Triclinic Hf4Co2SnSb from first principles

This crystal was modelled from Hf2CoSn (P21/m) by replacing 50% of the Sn by Sb in an ordered pattern.

Method
We optimised the atoms and lattice with plane-wave r2SCAN in our DFT code, keeping the symmetry. We then ran the hybrid HSE06 (our DFT code) on the result. For comparison we relaxed it with PBEsol (our DFT code) and the machine-learned potential PET-OMat-S.

Computing times, on virtual CPUs of a shared Intel Xeon server
Method | k-points | One run
r2SCAN (our DFT code) | 5×5×4 | 2.9 min on 4 CPUs
r2SCAN (VASP) | 5×5×4 | not given
PBEsol (our DFT code) | 5×5×4 | 3.1 min on 2 CPUs
r2SCAN+rVV10 (our DFT code) | 5×5×4 | 2.2 min on 4 CPUs
mBEEF (VASP) | 5×5×4 | not given
HSE06 (our DFT code) | 5×5×4 | 5.1 min on 12 CPUs
HSEsol (our DFT code) | 5×5×4 | 4.8 min on 12 CPUs
PET-OMat-S | n/a | under 1 s on 1 CPU
One run is the wall time to compute the 16-atom cell from scratch, at fixed geometry with those k-points, plus any analysis of its bands, orbitals and charges, which differs between methods.

The properties listed below are for a state with no moment on Co. HSE06 tends to make a metal's bands too wide and its moments too large, so a GGA is often nearer to measurement. The density of states is a broadened average over interpolated bands, and can be 20% or more from the value at the Fermi level itself.

Structure
Triclinic, P-1 (No. 2), with a = 6.766 Å, b = 6.767 Å, c = 8.107 Å, α = 69.5°, β = 69.5°, γ = 66.7°
Co 2i (0.965, 0.214, 0.209), 2i (0.464, 0.716, 0.209)
Sn 2i (0.535, 0.286, 0.291)
Sb 2i (0.038, 0.786, 0.289)
Hf 2i (0.255, 0.006, 0.399), 2i (0.245, 0.495, 0.603), 2i (0.284, 0.032, 0.949), 2i (0.219, 0.467, 0.048)

Properties
Formation energy (eV/atom): r2SCAN gives −0.407, PBEsol gives −0.462, PET-OMat-S gives −0.427
Volume per atom (Å³): r2SCAN gives 19.34, PBEsol gives 18.88, PET-OMat-S gives 19.57
Bulk modulus (GPa): PET-OMat-S gives 114
Density of states within 0.4 eV of E_F (states/eV per atom): r2SCAN gives 0.65, HSE06 gives 0.48, PBEsol gives 0.76

It has no band gap in r2SCAN, and the states at the Fermi level are mainly Hf d and Co d. It has none in HSE06 or HSEsol either.

Stability
At 0 K, PET-OMat-S finds no imaginary vibration in a supercell of 64 atoms.